Relaxed structures: PbGe2SnTe5

Hydrostatic pressure was applied to PbGe2SnTe5. The atoms and the lattice relaxed at each pressure.

PbGe2SnTe5 (P3m1), relaxed in rev-vdW-DF2 (Quantum ESPRESSO):
{"group": "P3m1", "cell": {"a": 4.266, "c": 17.225}, "sites": [["Ge", "1b", "1/3", "2/3", 0.8987], ["Ge", "1c", "2/3", "1/3", 0.1011], ["Pb", "1a", 0, 0, 0.3289], ["Sn", "1a", 0, 0, 0.6834], ["Te", "1a", 0, 0, 0.9887], ["Te", "1b", "1/3", "2/3", 0.1872], ["Te", "1b", "1/3", "2/3", 0.5864], ["Te", "1c", "2/3", "1/3", 0.4305], ["Te", "1c", "2/3", "1/3", 0.7951]]}

PbGe2SnTe5 (P3m1), at 0.5 GPa, relaxed in rev-vdW-DF2 (Quantum ESPRESSO) (doubtful):
{"group": "P3m1", "cell": {"a": 4.252, "c": 17.096}, "sites": [["Ge", "1b", "1/3", "2/3", 0.8984], ["Ge", "1c", "2/3", "1/3", 0.1009], ["Pb", "1a", 0, 0, 0.3284], ["Sn", "1a", 0, 0, 0.6827], ["Te", "1a", 0, 0, 0.9898], ["Te", "1b", "1/3", "2/3", 0.1881], ["Te", "1b", "1/3", "2/3", 0.5849], ["Te", "1c", "2/3", "1/3", 0.4312], ["Te", "1c", "2/3", "1/3", 0.7956]]}

PbGe2SnTe5 (P3m1), at 1 GPa, relaxed in rev-vdW-DF2 (Quantum ESPRESSO) (doubtful):
{"group": "P3m1", "cell": {"a": 4.237, "c": 16.998}, "sites": [["Ge", "1b", "1/3", "2/3", 0.8982], ["Ge", "1c", "2/3", "1/3", 0.1007], ["Pb", "1a", 0, 0, 0.328], ["Sn", "1a", 0, 0, 0.6821], ["Te", "1a", 0, 0, 0.9907], ["Te", "1b", "1/3", "2/3", 0.1889], ["Te", "1b", "1/3", "2/3", 0.5837], ["Te", "1c", "2/3", "1/3", 0.4318], ["Te", "1c", "2/3", "1/3", 0.796]]}

PbGe2SnTe5 (P3m1), at 2 GPa, relaxed in rev-vdW-DF2 (Quantum ESPRESSO):
{"group": "P3m1", "cell": {"a": 4.208, "c": 16.851}, "sites": [["Ge", "1b", "1/3", "2/3", 0.898], ["Ge", "1c", "2/3", "1/3", 0.1004], ["Pb", "1a", 0, 0, 0.3272], ["Sn", "1a", 0, 0, 0.6813], ["Te", "1a", 0, 0, 0.9919], ["Te", "1b", "1/3", "2/3", 0.19], ["Te", "1b", "1/3", "2/3", 0.582], ["Te", "1c", "2/3", "1/3", 0.4325], ["Te", "1c", "2/3", "1/3", 0.7966]]}
